Relaxed structures: Mo3TaS6Se2

Biaxial strain was applied to Mo3TaS6Se2 in the (0001) plane. Positive strain is tensile. The atoms and the rest of the lattice relaxed, so that the only stress is the imposed one.

Mo3TaS6Se2 (P3m1), -1.5% biaxial strain in the (0001) plane, relaxed in PBE+D3(BJ) (VASP):
{"group": "P3m1", "cell": {"a": 3.172, "c": 24.484}, "sites": [["Mo", "1b", "1/3", "2/3", 0.3732], ["Mo", "1c", "2/3", "1/3", 0.1195], ["Mo", "1c", "2/3", "1/3", 0.628], ["S", "1b", "1/3", "2/3", 0.0566], ["S", "1b", "1/3", "2/3", 0.5644], ["S", "1b", "1/3", "2/3", 0.6916], ["S", "1c", "2/3", "1/3", 0.3102], ["S", "1c", "2/3", "1/3", 0.8084], ["S", "1c", "2/3", "1/3", 0.94], ["Se", "1b", "1/3", "2/3", 0.19], ["Se", "1c", "2/3", "1/3", 0.4438], ["Ta", "1b", "1/3", "2/3", 0.8743]]}

Mo3TaS6Se2 (P3m1), -3% biaxial strain in the (0001) plane, relaxed in PBE+D3(BJ) (VASP):
{"group": "P3m1", "cell": {"a": 3.123, "c": 24.613}, "sites": [["Mo", "1b", "1/3", "2/3", 0.3732], ["Mo", "1c", "2/3", "1/3", 0.1191], ["Mo", "1c", "2/3", "1/3", 0.6282], ["S", "1b", "1/3", "2/3", 0.0559], ["S", "1b", "1/3", "2/3", 0.5643], ["S", "1b", "1/3", "2/3", 0.6922], ["S", "1c", "2/3", "1/3", 0.3098], ["S", "1c", "2/3", "1/3", 0.8081], ["S", "1c", "2/3", "1/3", 0.9405], ["Se", "1b", "1/3", "2/3", 0.1901], ["Se", "1c", "2/3", "1/3", 0.4442], ["Ta", "1b", "1/3", "2/3", 0.8744]]}

Mo3TaS6Se2 (P3m1), -4.5% biaxial strain in the (0001) plane, relaxed in PBE+D3(BJ) (VASP):
{"group": "P3m1", "cell": {"a": 3.075, "c": 24.743}, "sites": [["Mo", "1b", "1/3", "2/3", 0.3732], ["Mo", "1c", "2/3", "1/3", 0.1187], ["Mo", "1c", "2/3", "1/3", 0.6284], ["S", "1b", "1/3", "2/3", 0.0551], ["S", "1b", "1/3", "2/3", 0.5642], ["S", "1b", "1/3", "2/3", 0.6928], ["S", "1c", "2/3", "1/3", 0.3094], ["S", "1c", "2/3", "1/3", 0.8078], ["S", "1c", "2/3", "1/3", 0.941], ["Se", "1b", "1/3", "2/3", 0.1901], ["Se", "1c", "2/3", "1/3", 0.4446], ["Ta", "1b", "1/3", "2/3", 0.8746]]}

Mo3TaS6Se2 (P3m1), -4.5% biaxial strain in the (0001) plane, other dimensions held, relaxed in PBE+D3(BJ) (VASP):
{"group": "P3m1", "cell": {"a": 3.075, "c": 24.364}, "sites": [["Mo", "1b", "1/3", "2/3", 0.3733], ["Mo", "1c", "2/3", "1/3", 0.119], ["Mo", "1c", "2/3", "1/3", 0.6282], ["S", "1b", "1/3", "2/3", 0.0545], ["S", "1b", "1/3", "2/3", 0.5631], ["S", "1b", "1/3", "2/3", 0.6934], ["S", "1c", "2/3", "1/3", 0.3086], ["S", "1c", "2/3", "1/3", 0.8068], ["S", "1c", "2/3", "1/3", 0.9418], ["Se", "1b", "1/3", "2/3", 0.1914], ["Se", "1c", "2/3", "1/3", 0.4456], ["Ta", "1b", "1/3", "2/3", 0.8744]]}
